Relaxed structures: PtPd5Ge2Si

A uniaxial stress strained PtPd5Ge2Si along [100]. Positive strain is tensile. Indices refer to the conventional cell of the ordered crystal (Pm). On the hexagonal axes of the simpler crystal in which Pd and Pt aren't told apart, [100] is of the type <11-20>. The atoms and the rest of the lattice relaxed, so that the only stress is the imposed one.

PtPd5Ge2Si (Pm), -2% uniaxial strain along [100], relaxed in PBE (VASP):
{"group": "Pm", "cell": {"a": 6.508, "b": 3.594, "c": 6.66, "beta": 118.56}, "sites": [["Ge", "1a", 0.3274, 0, 0.6584], ["Ge", "1b", 0.9997, 0.5, 0.001], ["Pd", "1a", 0.0008, 0, 0.2701], ["Pd", "1a", 0.2647, 0, 0.9916], ["Pd", "1a", 0.7312, 0, 0.7371], ["Pd", "1b", 0.6199, 0.5, 0.0355], ["Pd", "1b", 0.9773, 0.5, 0.5927], ["Pt", "1b", 0.4176, 0.5, 0.3782], ["Si", "1a", 0.6613, 0, 0.3355]]}

PtPd5Ge2Si (Pm), -1% uniaxial strain along [100], relaxed in PBE (VASP):
{"group": "Pm", "cell": {"a": 6.575, "b": 3.565, "c": 6.674, "beta": 118.9}, "sites": [["Ge", "1a", 0.3293, 0, 0.6594], ["Ge", "1b", 0.0001, 0.5, 0.0015], ["Pd", "1a", 0.0011, 0, 0.2715], ["Pd", "1a", 0.2649, 0, 0.9908], ["Pd", "1a", 0.7303, 0, 0.7368], ["Pd", "1b", 0.6202, 0.5, 0.0348], ["Pd", "1b", 0.9756, 0.5, 0.5927], ["Pt", "1b", 0.4167, 0.5, 0.3773], ["Si", "1a", 0.6617, 0, 0.3352]]}

PtPd5Ge2Si (Pm), +1% uniaxial strain along [100], relaxed in PBE (VASP):
{"group": "Pm", "cell": {"a": 6.698, "b": 3.51, "c": 6.708, "beta": 119.58}, "sites": [["Ge", "1a", 0.6609, 0, 0.3333], ["Ge", "1b", 0.0024, 0.5, 0.0018], ["Pd", "1a", 0.2742, 0, 0.0016], ["Pd", "1a", 0.7367, 0, 0.7291], ["Pd", "1a", 0.9888, 0, 0.2663], ["Pd", "1b", 0.0341, 0.5, 0.6209], ["Pd", "1b", 0.5919, 0.5, 0.9711], ["Pt", "1b", 0.3761, 0.5, 0.414], ["Si", "1a", 0.335, 0, 0.662]]}

PtPd5Ge2Si (Pm), +2% uniaxial strain along [100], relaxed in PBE (VASP):
{"group": "Pm", "cell": {"a": 6.714, "b": 3.48, "c": 6.754, "beta": 119.61}, "sites": [["Ge", "1a", 0.6739, 0, 0.3353], ["Ge", "1b", 0.0001, 0.5, 0.0029], ["Pd", "1a", 0.2798, 0, 0.2676], ["Pd", "1a", 0.7263, 0, 0.0019], ["Pd", "1a", 0.9919, 0, 0.7285], ["Pd", "1b", 0.3772, 0.5, 0.9684], ["Pd", "1b", 0.5877, 0.5, 0.6214], ["Pt", "1b", 0.0362, 0.5, 0.4121], ["Si", "1a", 0.3269, 0, 0.6619]]}

PtPd5Ge2Si (Pm), +2% uniaxial strain along [100], other dimensions held, relaxed in PBE (VASP):
{"group": "Pm", "cell": {"a": 6.717, "b": 3.538, "c": 6.774, "beta": 119.72}, "sites": [["Ge", "1a", 0.6743, 0, 0.3348], ["Ge", "1b", 0.0001, 0.5, 0.0029], ["Pd", "1a", 0.2789, 0, 0.2655], ["Pd", "1a", 0.7283, 0, 0.0028], ["Pd", "1a", 0.9906, 0, 0.7291], ["Pd", "1b", 0.3762, 0.5, 0.9648], ["Pd", "1b", 0.5837, 0.5, 0.6227], ["Pt", "1b", 0.0412, 0.5, 0.4157], ["Si", "1a", 0.3266, 0, 0.6617]]}
